Relaxed structures: Sr2SbSnAs

One point defect at a time was put into Sr2SbSnAs: Sn vacancy; Sb vacancy; Sr-on-Sb antisite. The perfect cell has 30 atoms. Its lattice was held, and the atoms relaxed.

Sr2SbSnAs (P-1), relaxed in r2SCAN:
{"group": "P-1", "cell": {"a": 4.518, "b": 7.123, "c": 11.282, "alpha": 107.27, "beta": 90.0, "gamma": 90.0}, "sites": [["As", "2i", 0.2498, 0.9805, 0.817], ["Sb", "2i", 0.25, 0.6627, 0.3825], ["Sn", "2i", 0.25, 0.3388, 0.7792], ["Sr", "2i", 0.2501, 0.1622, 0.3785], ["Sr", "2i", 0.2502, 0.7788, 0.018]]}

Sr2SbSnAs (P-1), relaxed in PBEsol:
{"group": "P-1", "cell": {"a": 4.479, "b": 6.969, "c": 11.08, "alpha": 105.95, "beta": 90.0, "gamma": 90.0}, "sites": [["As", "2i", 0.2497, 0.9803, 0.8169], ["Sb", "2i", 0.2499, 0.653, 0.3894], ["Sn", "2i", 0.2499, 0.3464, 0.7753], ["Sr", "2i", 0.2502, 0.152, 0.3774], ["Sr", "2i", 0.2503, 0.7767, 0.0212]]}

A neutral Sn vacancy in Sr2SbSnAs (P-1), 30-atom cell, relaxed in r2SCAN:
29
Lattice="-7.1227 4.518 0.0426 -7.1227 -9.0361 0.0426 3.8381 0 10.7503" pbc="T T T"
Sr -8.83 -5.556 0.14
Sr -8.767 -1.064 0.1
Sr -1.591 -1.047 0.199
As -7.589 -7.804 1.983
As -7.576 -3.311 2.025
As -7.541 1.19 1.953
Sn -3.097 -3.326 2.341
Sn -10.247 -3.303 2.411
Sn -3.143 1.236 2.387
Sr -0.043 -1.07 4.046
Sr -7.213 -5.622 4.106
Sb -3.634 -5.545 4.126
Sb -3.617 -1.075 4.111
Sr -7.182 -0.994 4.099
Sb -10.728 -5.541 4.205
Sr -10.427 -3.262 6.744
Sr -2.96 -3.304 6.652
Sb -6.703 1.202 6.726
Sr -3.201 1.188 6.678
Sb 0.353 1.176 6.679
Sb -7.345 -5.422 8.115
Sn -7.344 -1.299 8.072
Sn -0.064 -1.077 8.402
As -2.896 -5.542 8.76
As -2.758 -1.071 8.769
As -2.819 3.498 8.764
Sr -1.604 -3.393 10.51
Sr -1.586 1.246 10.472
Sr -8.759 -3.231 10.563

A neutral Sn vacancy in Sr2SbSnAs (P-1), 30-atom cell, relaxed in PBEsol:
29
Lattice="-6.969 4.4788 -0.0348 -6.969 -8.9575 -0.0348 3.8716 0 10.673" pbc="T T T"
Sr -8.582 -1.055 0.038
Sr -8.665 -5.503 0.07
Sr -1.577 -1.037 0.232
As -7.311 1.18 1.845
As -7.41 -7.724 1.895
As -7.384 -3.292 1.908
Sn -10.058 -3.278 2.305
Sn -3.024 -3.304 2.31
Sn -3.123 1.232 2.356
Sr -7.007 -1.005 3.949
Sr -7.045 -5.554 3.984
Sr -0.04 -1.057 4
Sb -10.522 -5.493 4.11
Sb -3.552 -5.496 4.098
Sb -3.545 -1.071 4.077
Sb -6.445 1.153 6.501
Sr -2.846 -3.278 6.56
Sr -10.081 -3.233 6.558
Sr -3.015 1.175 6.578
Sb 0.478 1.184 6.563
Sb -7.073 -5.3 7.877
Sn -7.044 -1.316 7.894
Sn 0.112 -1.089 8.261
As -2.735 -5.498 8.633
As -2.587 -1.068 8.637
As -2.689 3.477 8.632
Sr -1.42 -3.363 10.347
Sr -8.451 -3.212 10.34
Sr -1.401 1.243 10.271

A neutral Sb vacancy in Sr2SbSnAs (P-1), 30-atom cell, relaxed in r2SCAN:
29
Lattice="-7.1227 4.518 0.0426 -7.1227 -9.0361 0.0426 3.8381 0 10.7503" pbc="T T T"
Sr -8.786 -5.609 0.226
Sr -1.671 -1.166 0.26
Sr -8.763 -1.135 0.255
As -7.598 -7.872 2.009
As -7.583 -3.396 2.016
As -7.552 1.107 2.012
Sn -3.157 1.15 2.385
Sn -3.075 -3.616 2.607
Sn -10.233 -3.185 2.635
Sr -0.066 -1.123 4.048
Sb -10.799 -5.604 4.135
Sr -7.418 -5.641 4.122
Sb -3.546 -1.167 4.085
Sr -6.958 -1.137 4.056
Sb -6.792 -3.396 6.627
Sb -6.782 1.108 6.641
Sb 0.352 1.161 6.611
Sr -3.183 -3.326 6.696
Sr -3.228 1.124 6.674
Sr -10.351 -3.451 6.762
Sn -7.304 -5.627 8.413
Sn -7.263 -1.139 8.409
Sn -0.126 -1.139 8.358
As -2.82 -5.644 8.755
As -2.8 -1.138 8.808
As -2.851 3.389 8.825
Sr -1.601 -3.4 10.638
Sr -1.649 1.127 10.572
Sr -8.753 -3.377 10.676

A neutral Sb vacancy in Sr2SbSnAs (P-1), 30-atom cell, relaxed in PBEsol:
29
Lattice="-6.969 4.4788 -0.0348 -6.969 -8.9575 -0.0348 3.8716 0 10.673" pbc="T T T"
Sr -8.631 -5.56 0.175
Sr -8.583 -1.127 0.167
Sr -1.67 -1.158 0.299
As -7.414 -7.802 1.913
As -7.402 -3.358 1.914
As -7.365 1.084 1.913
Sn -3.134 1.149 2.369
Sn -10.045 -3.108 2.535
Sn -3.037 -3.645 2.591
Sr -6.802 -1.131 3.935
Sr -7.183 -5.587 3.981
Sb -10.558 -5.527 4.038
Sb -3.469 -1.181 4.047
Sr -0.05 -1.116 3.992
Sb -6.526 -3.37 6.434
Sb -6.504 1.099 6.433
Sb 0.465 1.155 6.485
Sr -10.024 -3.402 6.592
Sr -3.015 -3.316 6.594
Sr -3.047 1.115 6.563
Sn -7.03 -5.58 8.217
Sn -6.965 -1.125 8.21
Sn 0.034 -1.13 8.232
As -2.679 -5.59 8.643
As -2.645 -1.131 8.662
As -2.735 3.359 8.697
Sr -8.439 -3.348 10.43
Sr -1.484 1.118 10.393
Sr -1.431 -3.369 10.469

A neutral Sr-on-Sb antisite in Sr2SbSnAs (P-1), 30-atom cell, relaxed in r2SCAN:
30
Lattice="-7.1227 4.518 0.0426 -7.1227 -9.0361 0.0426 3.8381 0 10.7503" pbc="T T T"
Sr -8.63 -5.598 0.23
Sr -8.65 -1.176 0.319
Sr -1.57 -1.138 0.302
As -7.42 1.134 2.039
As -7.49 -7.752 2.158
As -7.327 -3.559 2.158
Sn -3.13 1.169 2.361
Sn -10.009 -3.31 2.609
Sn -2.895 -3.499 2.657
Sr -5.087 -5.657 3.531
Sb -4.064 3.407 3.957
Sr -7.084 -1.136 4.137
Sb -3.626 -1.08 4.075
Sr -0.246 -1.11 4.144
Sr -8.153 -5.667 4.419
Sb -6.634 -7.723 6.53
Sb -6.61 -3.573 6.509
Sr -3.093 -3.316 6.737
Sb -6.76 1.123 6.673
Sr -10.313 -3.423 6.828
Sr -3.328 1.084 6.776
Sn -0.018 -1.089 8.3
Sn -7.162 -5.631 8.414
Sn -7.103 -1.193 8.359
As -2.666 -5.658 8.778
As -2.715 -1.137 8.848
As -2.743 3.395 8.828
Sr -1.409 -3.372 10.604
Sr -1.553 1.131 10.56
Sr -8.626 -3.419 10.696

A neutral Sr-on-Sb antisite in Sr2SbSnAs (P-1), 30-atom cell, relaxed in PBEsol:
30
Lattice="-6.969 4.4788 -0.0348 -6.969 -8.9575 -0.0348 3.8716 0 10.673" pbc="T T T"
Sr -8.447 -5.559 0.136
Sr -8.44 -1.166 0.244
Sr -1.557 -1.113 0.345
As -7.186 1.137 1.942
As -7.344 -7.677 2.067
As -7.108 -3.559 2.053
Sn -3.154 1.204 2.373
Sn -9.776 -3.3 2.453
Sn -2.806 -3.491 2.633
Sr -4.957 -5.645 3.488
Sr -6.986 -1.142 4.004
Sb -3.615 -1.093 4.038
Sb -4.034 3.444 4.005
Sr -0.303 -1.088 4.092
Sr -7.989 -5.613 4.272
Sb -6.405 -7.643 6.312
Sb -6.361 -3.563 6.277
Sb -6.477 1.121 6.433
Sr -2.931 -3.306 6.636
Sr -9.997 -3.378 6.668
Sr -3.139 1.073 6.686
Sn -6.751 -1.203 8.127
Sn -6.895 -5.567 8.22
Sn 0.168 -1.07 8.157
As -2.468 -5.606 8.654
As -2.53 -1.14 8.713
As -2.622 3.377 8.718
Sr -1.204 -3.357 10.444
Sr -1.368 1.129 10.371
Sr -8.309 -3.386 10.492
